AuPd4Sb (R-3m)

AuPd4Sb was built from AuIn4Sb (R-3m; itself made from AuIn2 by substitution) by replacing In by Sn, then replacing Sn by Pd.

Method
Our DFT code relaxed the cell in r2SCAN, with our DFT code's soft PAW datasets, plane waves to 500 eV, Gaussian smearing of 0.1 eV. A copy was also relaxed with the hybrid HSE06 (our DFT code), PBEsol (our DFT code) and the machine-learned potential PET-MAD-S 1.6.

Computing times, on virtual CPUs of a shared AMD EPYC server
Method | k-points | One run
r2SCAN (our DFT code) | 11×11×11 | 1.7 min on 1 CPU
r2SCAN (VASP) | 11×11×11 | not given
PBEsol (our DFT code) | 11×11×11 | 51 s on 1 CPU
HLE17 (VASP) | 11×11×11 | not given
r2SCAN+SOC (our DFT code) | 11×11×11 | 2 min on 2 CPUs
HSE06 (our DFT code) | 9×9×9 | 40 s on 12 CPUs
PET-MAD-S 1.6 | n/a | under 1 s on 1 CPU
One run is the wall time to compute the 6-atom cell from scratch, at fixed geometry with those k-points, plus any analysis of its bands, orbitals and charges, which differs between methods.

The cell's proportions changed by 52% as it relaxed. HSE06 tends to make a metal's bands too wide and its moments too large, so a GGA is often nearer to measurement. The density of states is a broadened average over interpolated bands, and can be 20% or more from the value at the Fermi level itself.

Structure
data_AuPd4Sb
_symmetry_space_group_name_H-M 'R-3m'
_symmetry_Int_Tables_number 166
_cell_length_a 4.392
_cell_length_b 4.392
_cell_length_c 20.581
_cell_angle_alpha 90
_cell_angle_beta 90
_cell_angle_gamma 120
loop_
_atom_site_label
_atom_site_fract_x
_atom_site_fract_y
_atom_site_fract_z
Pd1 0 0 0.1307
Pd2 0 0 0.376
Sb1 0 0 0.5
Au1 0 0 0

Stability
At 0 K, PBEsol finds almost no stiffness against one strain.

Properties
Formation energy (eV/atom): r2SCAN gives −0.105, HSE06 gives −0.214, PBEsol gives −0.042, PET-MAD-S 1.6 gives −0.063
Volume per atom (Å³): r2SCAN gives 19.10, HSE06 gives 19.13, PBEsol gives 18.63, PET-MAD-S 1.6 gives 19.10
Density of states at E_F (states/eV per atom): r2SCAN gives 0.37, HSE06 gives 0.28, PBEsol gives 0.38
Highest phonon at Γ (cm⁻¹): HSE06 gives 227, PBEsol gives 220, PET-MAD-S 1.6 gives 219

It has no band gap in r2SCAN. It has none in HSE06 either.